Relaxed structures: MgMoPd6

In MgMoPd6, one Pd atom in 24 (next to 4 Mo and 8 Pd) was replaced by Li, Co or Cu. All runs used one cell of 32 atoms, in which the atoms and the lattice relaxed.

Li substituting for Pd (next to 4 Mo and 8 Pd) in MgMoPd6 (P4/mmm), 1 in 24, relaxed in r2SCAN:
{"group": "I4/mmm", "cell": {"a": 7.831, "c": 15.581}, "sites": [["Li", "2b", 0, 0, 0.5], ["Mg", "8f", 0.25, 0.25, 0.25], ["Mo", "8h", 0.2449, 0.2449, 0], ["Pd", "2a", 0, 0, 0], ["Pd", "4c", 0, 0.5, 0], ["Pd", "4d", 0, 0.5, 0.25], ["Pd", "4e", 0, 0, 0.2531], ["Pd", "16n", 0, 0.2461, 0.3838], ["Pd", "16n", 0, 0.2508, 0.1223]]}

Li substituting for Pd (next to 4 Mo and 8 Pd) in MgMoPd6 (P4/mmm), 1 in 24, relaxed in PBEsol:
{"group": "I4/mmm", "cell": {"a": 7.788, "c": 15.462}, "sites": [["Li", "2b", 0, 0, 0.5], ["Mg", "8f", 0.25, 0.25, 0.25], ["Mo", "8h", 0.2453, 0.2453, 0], ["Pd", "2a", 0, 0, 0], ["Pd", "4c", 0, 0.5, 0], ["Pd", "4d", 0, 0.5, 0.25], ["Pd", "4e", 0, 0, 0.253], ["Pd", "16n", 0, 0.2462, 0.3837], ["Pd", "16n", 0, 0.2507, 0.1221]]}

Co substituting for Pd (next to 4 Mo and 8 Pd) in MgMoPd6 (P4/mmm), 1 in 24, relaxed in r2SCAN:
{"group": "I4/mmm", "cell": {"a": 7.772, "c": 15.726}, "sites": [["Co", "2b", 0, 0, 0.5], ["Mg", "8f", 0.25, 0.25, 0.25], ["Mo", "8h", 0.2428, 0.2428, 0.5], ["Pd", "2a", 0, 0, 0], ["Pd", "4c", 0, 0.5, 0], ["Pd", "4d", 0, 0.5, 0.25], ["Pd", "4e", 0, 0, 0.2495], ["Pd", "16n", 0, 0.2471, 0.3807], ["Pd", "16n", 0, 0.2503, 0.1205]]}

Co substituting for Pd (next to 4 Mo and 8 Pd) in MgMoPd6 (P4/mmm), 1 in 24, relaxed in PBEsol:
{"group": "I4/mmm", "cell": {"a": 7.731, "c": 15.602}, "sites": [["Co", "2b", 0, 0, 0.5], ["Mg", "8f", 0.25, 0.25, 0.25], ["Mo", "8h", 0.2437, 0.2437, 0.5], ["Pd", "2a", 0, 0, 0], ["Pd", "4c", 0, 0.5, 0], ["Pd", "4d", 0, 0.5, 0.25], ["Pd", "4e", 0, 0, 0.2496], ["Pd", "16n", 0, 0.2472, 0.3808], ["Pd", "16n", 0, 0.2503, 0.1204]]}

Cu substituting for Pd (next to 4 Mo and 8 Pd) in MgMoPd6 (P4/mmm), 1 in 24, spin-polarized, relaxed in r2SCAN:
{"group": "I4/mmm", "cell": {"a": 7.823, "c": 15.614}, "sites": [["Cu", "2b", 0, 0, 0.5], ["Mg", "8f", 0.25, 0.25, 0.25], ["Mo", "8h", 0.2481, 0.2481, 0], ["Pd", "2a", 0, 0, 0], ["Pd", "4c", 0, 0.5, 0], ["Pd", "4d", 0, 0.5, 0.25], ["Pd", "4e", 0, 0, 0.2515], ["Pd", "16n", 0, 0.2468, 0.3822], ["Pd", "16n", 0, 0.2506, 0.1218]]}

Cu substituting for Pd (next to 4 Mo and 8 Pd) in MgMoPd6 (P4/mmm), 1 in 24, spin-polarized, relaxed in PBEsol:
{"group": "I4/mmm", "cell": {"a": 7.761, "c": 15.551}, "sites": [["Cu", "2b", 0, 0, 0.5], ["Mg", "8f", 0.25, 0.25, 0.25], ["Mo", "8h", 0.2486, 0.2486, 0], ["Pd", "2a", 0, 0, 0], ["Pd", "4c", 0, 0.5, 0], ["Pd", "4d", 0, 0.5, 0.25], ["Pd", "4e", 0, 0, 0.2512], ["Pd", "16n", 0, 0.2471, 0.3821], ["Pd", "16n", 0, 0.2506, 0.1212]]}
